Relaxed structures: HfTiMo2CN3

A uniaxial stress strained HfTiMo2CN3 along [1-100]. Positive strain is tensile. Indices refer to the conventional cell of the ordered crystal (P3m1). The atoms and the rest of the lattice relaxed, so that the only stress is the imposed one.

HfTiMo2CN3 (P3m1), unstable to distortion according to a learned potential, relaxed in PBE (VASP):
{"group": "P3m1", "cell": {"a": 2.947, "c": 11.349}, "sites": [["C", "1b", "1/3", "2/3", 0.1138], ["Hf", "1a", 0, 0, 0.2508], ["Mo", "1a", 0, 0, 0.5071], ["Mo", "1a", 0, 0, 0.9953], ["N", "1b", "1/3", "2/3", 0.3846], ["N", "1c", "2/3", "1/3", 0.6306], ["N", "1c", "2/3", "1/3", 0.8677], ["Ti", "1a", 0, 0, 0.7501]]}

HfTiMo2CN3 (P3m1), unstable to distortion according to a learned potential, relaxed in revTPSS (VASP):
{"group": "P3m1", "cell": {"a": 2.927, "c": 11.359}, "sites": [["C", "1b", "1/3", "2/3", 0.1149], ["Hf", "1a", 0, 0, 0.2509], ["Mo", "1a", 0, 0, 0.5066], ["Mo", "1a", 0, 0, 0.9956], ["N", "1b", "1/3", "2/3", 0.3834], ["N", "1c", "2/3", "1/3", 0.6308], ["N", "1c", "2/3", "1/3", 0.8679], ["Ti", "1a", 0, 0, 0.7499]]}

HfTiMo2CN3 (P3m1), +1.2% uniaxial strain along [1-100], relaxed in PBE (VASP):
{"group": "Cm", "cell": {"a": 5.166, "b": 2.931, "c": 11.333, "beta": 90.01}, "sites": [["C", "2a", 0.1709, 0.5, 0.1136], ["Hf", "2a", 0.4989, 0.5, 0.2508], ["Mo", "2a", 0.0001, 0, 0.5071], ["Mo", "2a", 0.4991, 0.5, 0.9953], ["N", "2a", 0.1687, 0.5, 0.3847], ["N", "2a", 0.3313, 0, 0.6306], ["N", "2a", 0.3315, 0, 0.8678], ["Ti", "2a", 0.4994, 0.5, 0.7501]]}

HfTiMo2CN3 (P3m1), +2.4% uniaxial strain along [1-100], relaxed in PBE (VASP):
{"group": "Cm", "cell": {"a": 5.227, "b": 2.918, "c": 11.314, "beta": 90.04}, "sites": [["C", "2a", 0.1738, 0.5, 0.1135], ["Hf", "2a", 0.4982, 0.5, 0.2508], ["Mo", "2a", 0.0003, 0, 0.5072], ["Mo", "2a", 0.4988, 0.5, 0.9953], ["N", "2a", 0.1706, 0.5, 0.3848], ["N", "2a", 0.3297, 0, 0.6304], ["N", "2a", 0.3299, 0, 0.8679], ["Ti", "2a", 0.4987, 0.5, 0.7501]]}

HfTiMo2CN3 (P3m1), +3.6% uniaxial strain along [1-100], relaxed in PBE (VASP):
{"group": "Cm", "cell": {"a": 5.288, "b": 2.909, "c": 11.29, "beta": 90.05}, "sites": [["C", "2a", 0.176, 0.5, 0.1134], ["Hf", "2a", 0.4984, 0.5, 0.2508], ["Mo", "2a", 0.0005, 0, 0.5072], ["Mo", "2a", 0.4984, 0.5, 0.9953], ["N", "2a", 0.1724, 0.5, 0.3848], ["N", "2a", 0.3283, 0, 0.6303], ["N", "2a", 0.3284, 0, 0.868], ["Ti", "2a", 0.4976, 0.5, 0.7501]]}

HfTiMo2CN3 (P3m1), +3.6% uniaxial strain along [1-100], relaxed in revTPSS (VASP):
{"group": "Cm", "cell": {"a": 5.252, "b": 2.888, "c": 11.296, "beta": 90.03}, "sites": [["C", "2a", 0.1766, 0.5, 0.1146], ["Hf", "2a", 0.4984, 0.5, 0.2507], ["Mo", "2a", 0.0004, 0, 0.5067], ["Mo", "2a", 0.4987, 0.5, 0.9956], ["N", "2a", 0.1728, 0.5, 0.3836], ["N", "2a", 0.3276, 0, 0.6306], ["N", "2a", 0.3276, 0, 0.8683], ["Ti", "2a", 0.498, 0.5, 0.75]]}

HfTiMo2CN3 (P3m1), +3.6% uniaxial strain along [1-100], other dimensions held, relaxed in PBE (VASP):
{"group": "Cm", "cell": {"a": 5.288, "b": 2.947, "c": 11.35, "beta": 90.0}, "sites": [["C", "2a", 0.1739, 0.5, 0.8868], ["Hf", "2a", 0.4982, 0.5, 0.7492], ["Mo", "2a", 0.0004, 0, 0.4928], ["Mo", "2a", 0.4986, 0.5, 0.0045], ["N", "2a", 0.1706, 0.5, 0.6151], ["N", "2a", 0.3297, 0, 0.37], ["N", "2a", 0.3303, 0, 0.1317], ["Ti", "2a", 0.4983, 0.5, 0.2498]]}
